Relaxed structures: Ta3Ti2V2C7

Biaxial strain was applied to Ta3Ti2V2C7 in the (11-20) plane. Positive strain is tensile. Indices refer to the conventional cell of the ordered crystal (R-3m). The atoms and the rest of the lattice relaxed, so that the only stress is the imposed one.

Ta3Ti2V2C7 (R-3m), -1.5% biaxial strain in the (11-20) plane, relaxed in PBEsol:
{"group": "C2/m", "cell": {"a": 5.218, "b": 3.086, "c": 17.184, "beta": 95.81}, "sites": [["C", "2d", 0, 0.5, 0.5], ["C", "4i", 0.0682, 0, 0.2074], ["C", "4i", 0.1409, 0.5, 0.9254], ["C", "4i", 0.2184, 0, 0.6501], ["Ta", "2a", 0, 0, 0], ["Ta", "4i", 0.1405, 0, 0.4246], ["Ti", "4i", 0.0751, 0.5, 0.7227], ["V", "4i", 0.2137, 0.5, 0.1418]]}

Ta3Ti2V2C7 (R-3m), -0.75% biaxial strain in the (11-20) plane, relaxed in PBEsol:
{"group": "C2/m", "cell": {"a": 5.258, "b": 3.072, "c": 17.315, "beta": 95.81}, "sites": [["C", "2d", 0, 0.5, 0.5], ["C", "4i", 0.0686, 0, 0.2075], ["C", "4i", 0.1414, 0.5, 0.9256], ["C", "4i", 0.2175, 0, 0.6499], ["Ta", "2a", 0, 0, 0], ["Ta", "4i", 0.141, 0, 0.4247], ["Ti", "4i", 0.0746, 0.5, 0.7226], ["V", "4i", 0.2138, 0.5, 0.1418]]}

Ta3Ti2V2C7 (R-3m), +0.75% biaxial strain in the (11-20) plane, relaxed in PBEsol:
{"group": "C2/m", "cell": {"a": 5.337, "b": 3.046, "c": 17.577, "beta": 95.81}, "sites": [["C", "2d", 0, 0.5, 0.5], ["C", "4i", 0.0697, 0, 0.2076], ["C", "4i", 0.1424, 0.5, 0.9259], ["C", "4i", 0.2156, 0, 0.6495], ["Ta", "2a", 0, 0, 0], ["Ta", "4i", 0.1422, 0, 0.425], ["Ti", "4i", 0.0737, 0.5, 0.7224], ["V", "4i", 0.214, 0.5, 0.1417]]}

Ta3Ti2V2C7 (R-3m), +1.5% biaxial strain in the (11-20) plane, relaxed in PBEsol:
{"group": "C2/m", "cell": {"a": 5.377, "b": 3.034, "c": 17.708, "beta": 95.81}, "sites": [["C", "2d", 0, 0.5, 0.5], ["C", "4i", 0.0702, 0, 0.2076], ["C", "4i", 0.1429, 0.5, 0.926], ["C", "4i", 0.2147, 0, 0.6493], ["Ta", "2a", 0, 0, 0], ["Ta", "4i", 0.1428, 0, 0.4252], ["Ti", "4i", 0.0732, 0.5, 0.7223], ["V", "4i", 0.2141, 0.5, 0.1417]]}

Ta3Ti2V2C7 (R-3m), +1.5% biaxial strain in the (11-20) plane, other dimensions held, relaxed in PBEsol:
{"group": "C2/m", "cell": {"a": 5.377, "b": 3.058, "c": 17.708, "beta": 95.81}, "sites": [["C", "2d", 0, 0.5, 0.5], ["C", "4i", 0.0699, 0, 0.2076], ["C", "4i", 0.1427, 0.5, 0.9261], ["C", "4i", 0.2152, 0, 0.6491], ["Ta", "2a", 0, 0, 0], ["Ta", "4i", 0.1425, 0, 0.4252], ["Ti", "4i", 0.0735, 0.5, 0.7223], ["V", "4i", 0.2141, 0.5, 0.1417]]}
